Crystal record: Ta3NbAs4P4 (P1)

This crystal was built from NbAsP (C2/m; itself made from NbP2 by substitution) by replacing 75% of the Nb by Ta in an ordered pattern.

Method
We optimised the atoms and lattice with plane-wave r2SCAN. For comparison we relaxed it with the hybrid HSE06 and PBEsol.

Computing times, on virtual CPUs of a shared AMD EPYC server
Method | k-points | One run
r2SCAN | 6×4×4 | 2.1 min on 1 CPU
PBEsol | 6×4×4 | 99 s on 1 CPU
HSE06 | 4×3×3 | 74 s on 2 CPUs
One run is the wall time to compute the 12-atom cell from scratch, at fixed geometry with those k-points, plus any analysis of its bands, orbitals and charges, which differs between methods. Semilocal runs correct the energies, forces and stresses of HSE06 for a coarse k-mesh, and a single run's time leaves them out.

The formation energy's elemental references include orthorhombic P.

Properties
Property | r2SCAN | HSE06 | PBEsol
Formation energy (eV/atom) | −0.643 | −0.713 | −0.647
Volume per atom (Å³) | 17.11 | 16.85 | 16.70
Bulk modulus (GPa) | n/a | n/a | 156
Shear modulus (GPa) | n/a | n/a | 106
Debye temperature from elasticity (K) | n/a | n/a | 448

It has no band gap in r2SCAN. It has none in HSE06 either.

Stability
At 0 K, r2SCAN finds no imaginary vibration at the zone centre.

Structure
data_Ta3NbAs4P4
_symmetry_space_group_name_H-M 'P1'
_symmetry_Int_Tables_number 1
_cell_length_a 4.842
_cell_length_b 6.684
_cell_length_c 7.015
_cell_angle_alpha 103.79
_cell_angle_beta 91.86
_cell_angle_gamma 110.17
loop_
_atom_site_label
_atom_site_fract_x
_atom_site_fract_y
_atom_site_fract_z
P1 0.2901 0.8474 0.1002
P2 0.2897 0.3473 0.1002
P3 0.7095 0.1525 0.9008
P4 0.7112 0.6534 0.9006
As1 0.7533 0.8062 0.4721
As2 0.7541 0.3064 0.4715
As3 0.2464 0.1928 0.5274
As4 0.246 0.6942 0.5273
Ta1 0.8794 0.0172 0.1893
Ta2 0.8792 0.5172 0.1889
Ta3 0.1206 0.983 0.8111
Nb1 0.1206 0.4826 0.8106